Relaxed structures: SiO2

Films of SiO2 with (100) faces were cut to different thicknesses. Each has the bulk's composition, and bare surfaces. The in-plane lattice was held at the bulk's, and all atoms relaxed.

The (100) surface of SiO2 (P43212), 5.0 Å film, relaxed in PBEsol (VASP):
12
Lattice="5.0468 0 0 0 7.0371 0 0 0 17.0569" pbc="T T F"
O 0.499 0.519 7.464
O 3.023 1.24 7.464
O 1.132 3.223 7.497
O 3.655 5.573 7.497
Si 4.06 0.087 7.935
Si 1.536 1.672 7.935
Si 0.987 3.606 9.122
Si 3.511 5.191 9.122
O 1.391 2.055 9.56
O 4.548 4.038 9.593
O 2.024 4.759 9.593
O 3.915 6.742 9.56

The (100) surface of SiO2 (P43212), 7.6 Å film, relaxed in PBEsol (VASP):
18
Lattice="5.0468 0 0 0 7.0371 0 0 0 19.5813" pbc="T T F"
O 0.57 0.45 7.501
O 3.094 1.309 7.501
Si 4.192 0.384 8.275
Si 1.668 1.375 8.275
O 1.09 2.88 8.419
O 3.614 5.917 8.419
O 1.949 0.796 9.791
O 4.473 0.963 9.791
Si 0.632 3.636 9.791
O 4.06 3.803 9.791
O 1.537 4.993 9.791
Si 3.155 5.161 9.791
O 1.09 2.88 11.162
O 3.614 5.917 11.162
Si 4.192 0.384 11.307
Si 1.668 1.375 11.307
O 0.57 0.45 12.08
O 3.094 1.309 12.08

The (100) surface of SiO2 (P43212), 10.1 Å film, relaxed in PBEsol (VASP):
24
Lattice="5.0468 0 0 0 7.0371 0 0 0 22.1057" pbc="T T F"
O 0.939 3.255 6.603
O 2.839 1.236 6.943
O 0.406 0.574 7.267
Si 3.936 0.239 7.43
Si 1.374 1.99 7.354
O 3.553 5.906 8.115
O 1.521 2.108 9.022
O 4.66 3.936 9.58
Si 3.61 5.156 9.589
O 2.132 4.605 9.908
Si 1.087 3.36 9.951
O 4.031 6.34 10.612
O 1.016 2.821 11.493
O 2.915 1.087 12.197
Si 3.96 6.879 12.154
O 0.387 0.417 12.526
Si 1.437 1.638 12.517
O 3.526 5.627 13.083
O 1.493 2.387 13.991
Si 1.111 3.757 14.675
O 4.641 4.092 14.838
Si 3.673 5.509 14.751
O 2.208 4.754 15.163
O 4.108 6.773 15.502
